Computed properties of HfTaIr4Zn2 (P4/mmm)

This crystal was modelled from HfTiIr4Zn2 (P4/mmm) by replacing Ti by Ta.

r2SCAN: meta-GGA DFT (our DFT code), gave the structure
PBEsol: plane-wave DFT (our DFT code), relaxed for itself
PET-OMat-S: machine-learned potential, relaxed for itself

Computing times, on virtual CPUs of a shared AMD EPYC server
Method | k-points | One run
r2SCAN (our DFT code) | 8×8×6 | 64 s on 1 CPU
PBEsol (our DFT code) | 8×8×6 | 41 s on 1 CPU
r2SCAN+SOC (VASP) | 8×8×6 | not given
MS-B86bl (VASP) | 8×8×6 | not given
HSE06 (our DFT code) | 7×7×5 | 48 s on 6 CPUs
HISS (our DFT code) | 7×7×5 | 54 s on 6 CPUs
PET-OMat-S | n/a | under 1 s on 1 CPU
One run is the wall time to compute the 8-atom cell from scratch, at fixed geometry with those k-points, plus any analysis of its bands, orbitals and charges, which differs between methods.

The resistivity is only the part that phonons cause in a perfect, ordered crystal, by the Boltzmann equation with harmonic phonons and no thermal expansion. In tests, half of 74 compounds measured 1.1 to 2 times r2SCAN's value, or 1.2 to 2.1 times PBEsol's, in part from their defects. A quarter measured more, carbides often several times as much, and a few about a third less than was computed. Spin-orbit coupling is left out, and can matter with Hf or Ir or Ta: in tests with Ta, W, Re, Ir and Pt, leaving it out put the resistivity 4 to 36% low. The mean over directions is the inverse of the mean conductivity, and is near a polycrystal's value.

The crystal is tetragonal, P4/mmm (No. 123), with a = 4.186 Å, c = 6.923 Å. Its sites are Ta 1d (1/2, 1/2, 1/2); Zn 1b (0, 0, 1/2), 1c (1/2, 1/2, 0); Hf 1a (0, 0, 0); Ir 4i (0, 1/2, 0.259).

At 0 K, r2SCAN finds no imaginary vibration in a supercell of 144 atoms.

Property | r2SCAN | PBEsol | PET-OMat-S
Formation energy (eV/atom) | −0.713 | −0.614 | −0.645
Volume per atom (Å³) | 15.17 | 14.96 | 15.47
Resistivity from phonons at 300 K (mean over directions), in μΩ cm | 8.49 | 8.09 | n/a
Bulk modulus (GPa) | n/a | 250 | 220

It has no band gap in r2SCAN. It has none in HSE06 or HISS either.